Relaxed structures: CuRh2Se4

The amount of As in CuRh2Se4 was varied, by putting it in place of one Se atom in cells of 56 and 14 atoms. In each cell the atoms and the lattice relaxed.

CuRh2Se4 (Fd-3m), relaxed in PBE (GPAW):
{"group": "Fd-3m", "origin": 2, "cell": {"a": 10.411}, "sites": [["Cu", "8b", 0.125, 0.125, 0.625], ["Rh", "16c", 0, 0, 0], ["Se", "32e", 0.0098, 0.0098, 0.2402]]}

As substituting for Se in CuRh2Se4 (Fd-3m), 3.12% As, relaxed in PBEsol (Quantum ESPRESSO):
{"group": "R3m", "cell": {"a": 14.341, "c": 17.899}, "sites": [["As", "3a", 0, 0, 0.3842], ["Cu", "3a", 0, 0, 0.5128], ["Cu", "3a", 0, 0, 0.7447], ["Cu", "9b", 0.0041, 0.502, 0.7546], ["Cu", "9b", 0.1674, 0.3348, 0.8291], ["Rh", "3a", 0, 0, 0.1208], ["Rh", "9b", 0.0006, 0.5003, 0.1253], ["Rh", "9b", 0.0738, 0.1477, 0.2955], ["Rh", "9b", 0.1642, 0.0821, 0.9524], ["Rh", "18c", 0.079, 0.4102, 0.2926], ["Se", "3a", 0, 0, 0.8767], ["Se", "9b", 0.0086, 0.5043, 0.8878], ["Se", "9b", 0.0773, 0.1545, 0.0351], ["Se", "9b", 0.0914, 0.1828, 0.5492], ["Se", "9b", 0.1529, 0.0765, 0.2068], ["Se", "9b", 0.1681, 0.3361, 0.6964], ["Se", "9b", 0.1821, 0.0911, 0.7042], ["Se", "18c", 0.0097, 0.2494, 0.3736], ["Se", "18c", 0.0873, 0.4105, 0.5425]]}

As substituting for Se in CuRh2Se4 (Fd-3m), 12.5% As, relaxed in PBEsol (Quantum ESPRESSO):
14
Lattice="0 4.9804 4.9804 4.9804 0 4.9804 5.205 5.205 -0.2247" pbc="T T T"
Cu 2.46 2.46 2.52
Rh 6.41 3.76 3.55
Rh 3.76 6.41 3.55
Se 3.921 3.921 3.703
Se 6.304 6.304 3.657
Se 6.258 3.921 6.04
Se 3.921 6.258 6.04
Se 8.853 6.568 6.088
Se 6.568 8.853 6.088
Rh 3.8 3.8 6.161
Rh 6.41 6.41 6.201
Se 8.853 8.853 8.373
As 6.319 6.319 8.622
Cu 4.987 4.987 9.954

As substituting for Se in CuRh2Se4 (Fd-3m), 12.5% As, relaxed in PBE (GPAW):
14
Lattice="0 5.1141 5.1141 5.1141 0 5.1141 5.265 5.265 -0.151" pbc="T T T"
Cu 2.535 2.535 2.579
Rh 6.516 3.845 3.712
Rh 3.845 6.516 3.712
Se 6.419 6.419 3.809
Se 3.997 3.997 3.853
Se 6.375 3.997 6.231
Se 3.997 6.375 6.231
Se 9.003 6.658 6.339
Se 6.658 9.003 6.339
Rh 3.875 3.875 6.353
Rh 6.516 6.516 6.383
Se 9.003 9.003 8.684
As 6.495 6.495 8.847
Cu 5.129 5.129 10.214
